Relaxed structures: Co2C

A uniaxial stress strained Co2C along [100]. Positive strain is tensile. The atoms and the rest of the lattice relaxed, so that the only stress is the imposed one.

Co2C (Pnnm), relaxed in OFR2 (VASP):
{"group": "Pnnm", "cell": {"a": 4.31, "b": 4.324, "c": 2.859}, "sites": [["C", "2a", 0, 0, 0], ["Co", "4g", 0.1459, 0.7549, 0.5]]}

Co2C (Pnnm), -2.4% uniaxial strain along [100], relaxed in r2SCAN (our DFT code):
{"group": "Pnnm", "cell": {"a": 4.215, "b": 4.37, "c": 2.87}, "sites": [["C", "2a", 0, 0, 0], ["Co", "4g", 0.1441, 0.7563, 0.5]]}

Co2C (Pnnm), -2.4% uniaxial strain along [100], relaxed in PBEsol (our DFT code):
{"group": "Pnnm", "cell": {"a": 4.197, "b": 4.362, "c": 2.859}, "sites": [["C", "2a", 0, 0, 0], ["Co", "4g", 0.1425, 0.7556, 0.5]]}

Co2C (Pnnm), -2.4% uniaxial strain along [100], relaxed in r2SCAN+rVV10 (our DFT code):
{"group": "Pnnm", "cell": {"a": 4.203, "b": 4.36, "c": 2.864}, "sites": [["C", "2a", 0, 0, 0], ["Co", "4g", 0.1431, 0.7553, 0.5]]}

Co2C (Pnnm), -2.4% uniaxial strain along [100], relaxed in OFR2 (VASP):
{"group": "Pnnm", "cell": {"a": 4.207, "b": 4.374, "c": 2.877}, "sites": [["C", "2a", 0, 0, 0], ["Co", "4g", 0.1411, 0.7544, 0.5]]}

Co2C (Pnnm), -2.4% uniaxial strain along [100], relaxed in HSE06 (our DFT code):
{"group": "Pnnm", "cell": {"a": 4.168, "b": 4.361, "c": 2.833}, "sites": [["C", "2a", 0, 0, 0], ["Co", "4g", 0.1437, 0.7543, 0.5]]}

Co2C (Pnnm), -1.2% uniaxial strain along [100], relaxed in r2SCAN (our DFT code):
{"group": "Pnnm", "cell": {"a": 4.267, "b": 4.346, "c": 2.86}, "sites": [["C", "2a", 0, 0, 0], ["Co", "4g", 0.1463, 0.7565, 0.5]]}

Co2C (Pnnm), -1.2% uniaxial strain along [100], relaxed in PBEsol (our DFT code):
{"group": "Pnnm", "cell": {"a": 4.249, "b": 4.338, "c": 2.849}, "sites": [["C", "2a", 0, 0, 0], ["Co", "4g", 0.1449, 0.7559, 0.5]]}

Co2C (Pnnm), -1.2% uniaxial strain along [100], relaxed in r2SCAN+rVV10 (our DFT code):
{"group": "Pnnm", "cell": {"a": 4.255, "b": 4.336, "c": 2.854}, "sites": [["C", "2a", 0, 0, 0], ["Co", "4g", 0.1454, 0.7555, 0.5]]}

Co2C (Pnnm), -1.2% uniaxial strain along [100], relaxed in OFR2 (VASP):
{"group": "Pnnm", "cell": {"a": 4.259, "b": 4.348, "c": 2.867}, "sites": [["C", "2a", 0, 0, 0], ["Co", "4g", 0.1436, 0.7546, 0.5]]}

Co2C (Pnnm), -1.2% uniaxial strain along [100], relaxed in HSE06 (our DFT code):
{"group": "Pnnm", "cell": {"a": 4.219, "b": 4.338, "c": 2.823}, "sites": [["C", "2a", 0, 0, 0], ["Co", "4g", 0.1459, 0.7546, 0.5]]}

Co2C (Pnnm), +1.2% uniaxial strain along [100], relaxed in r2SCAN (our DFT code):
{"group": "Pnnm", "cell": {"a": 4.3, "b": 4.371, "c": 2.843}, "sites": [["C", "2a", 0, 0, 0], ["Co", "4g", 0.2428, 0.8497, 0.5]]}

Co2C (Pnnm), +1.2% uniaxial strain along [100], relaxed in PBEsol (our DFT code):
{"group": "Pnnm", "cell": {"a": 4.292, "b": 4.352, "c": 2.832}, "sites": [["C", "2a", 0, 0, 0], ["Co", "4g", 0.2435, 0.8507, 0.5]]}

Co2C (Pnnm), +1.2% uniaxial strain along [100], relaxed in r2SCAN+rVV10 (our DFT code):
{"group": "Pnnm", "cell": {"a": 4.289, "b": 4.358, "c": 2.837}, "sites": [["C", "2a", 0, 0, 0], ["Co", "4g", 0.2439, 0.8506, 0.5]]}

Co2C (Pnnm), +1.2% uniaxial strain along [100], relaxed in OFR2 (VASP):
{"group": "Pnnm", "cell": {"a": 4.299, "b": 4.362, "c": 2.85}, "sites": [["C", "2a", 0, 0, 0], ["Co", "4g", 0.2449, 0.8522, 0.5]]}

Co2C (Pnnm), +1.2% uniaxial strain along [100], relaxed in HSE06 (our DFT code):
{"group": "Pnnm", "cell": {"a": 4.294, "b": 4.322, "c": 2.807}, "sites": [["C", "2a", 0, 0, 0], ["Co", "4g", 0.2445, 0.8502, 0.5]]}

Co2C (Pnnm), +2.4% uniaxial strain along [100], relaxed in r2SCAN (our DFT code):
{"group": "Pnnm", "cell": {"a": 4.277, "b": 4.423, "c": 2.835}, "sites": [["C", "2a", 0, 0, 0], ["Co", "4g", 0.2424, 0.8479, 0.5]]}

Co2C (Pnnm), +2.4% uniaxial strain along [100], relaxed in PBEsol (our DFT code):
{"group": "Pnnm", "cell": {"a": 4.269, "b": 4.403, "c": 2.823}, "sites": [["C", "2a", 0, 0, 0], ["Co", "4g", 0.2431, 0.8487, 0.5]]}

Co2C (Pnnm), +2.4% uniaxial strain along [100], relaxed in r2SCAN+rVV10 (our DFT code):
{"group": "Pnnm", "cell": {"a": 4.267, "b": 4.41, "c": 2.829}, "sites": [["C", "2a", 0, 0, 0], ["Co", "4g", 0.2436, 0.8488, 0.5]]}

Co2C (Pnnm), +2.4% uniaxial strain along [100], relaxed in OFR2 (VASP):
{"group": "Pnnm", "cell": {"a": 4.276, "b": 4.414, "c": 2.843}, "sites": [["C", "2a", 0, 0, 0], ["Co", "4g", 0.2446, 0.8502, 0.5]]}

Co2C (Pnnm), +2.4% uniaxial strain along [100], relaxed in HSE06 (our DFT code):
{"group": "Pnnm", "cell": {"a": 4.274, "b": 4.373, "c": 2.799}, "sites": [["C", "2a", 0, 0, 0], ["Co", "4g", 0.244, 0.8483, 0.5]]}

Co2C (Pnnm), +2.4% uniaxial strain along [100], other dimensions held, relaxed in r2SCAN (our DFT code):
{"group": "Pnnm", "cell": {"a": 4.324, "b": 4.423, "c": 2.851}, "sites": [["C", "2a", 0, 0, 0], ["Co", "4g", 0.2403, 0.8472, 0.5]]}

Co2C (Pnnm), +2.4% uniaxial strain along [100], other dimensions held, relaxed in PBEsol (our DFT code):
{"group": "Pnnm", "cell": {"a": 4.315, "b": 4.403, "c": 2.84}, "sites": [["C", "2a", 0, 0, 0], ["Co", "4g", 0.2413, 0.8482, 0.5]]}

Co2C (Pnnm), +2.4% uniaxial strain along [100], other dimensions held, relaxed in r2SCAN+rVV10 (our DFT code):
{"group": "Pnnm", "cell": {"a": 4.312, "b": 4.41, "c": 2.846}, "sites": [["C", "2a", 0, 0, 0], ["Co", "4g", 0.2417, 0.8482, 0.5]]}

Co2C (Pnnm), +2.4% uniaxial strain along [100], other dimensions held, relaxed in OFR2 (VASP):
{"group": "Pnnm", "cell": {"a": 4.323, "b": 4.414, "c": 2.859}, "sites": [["C", "2a", 0, 0, 0], ["Co", "4g", 0.2427, 0.8497, 0.5]]}

Co2C (Pnnm), +2.4% uniaxial strain along [100], other dimensions held, relaxed in HSE06 (our DFT code):
{"group": "Pnnm", "cell": {"a": 4.316, "b": 4.373, "c": 2.815}, "sites": [["C", "2a", 0, 0, 0], ["Co", "4g", 0.242, 0.8474, 0.5]]}
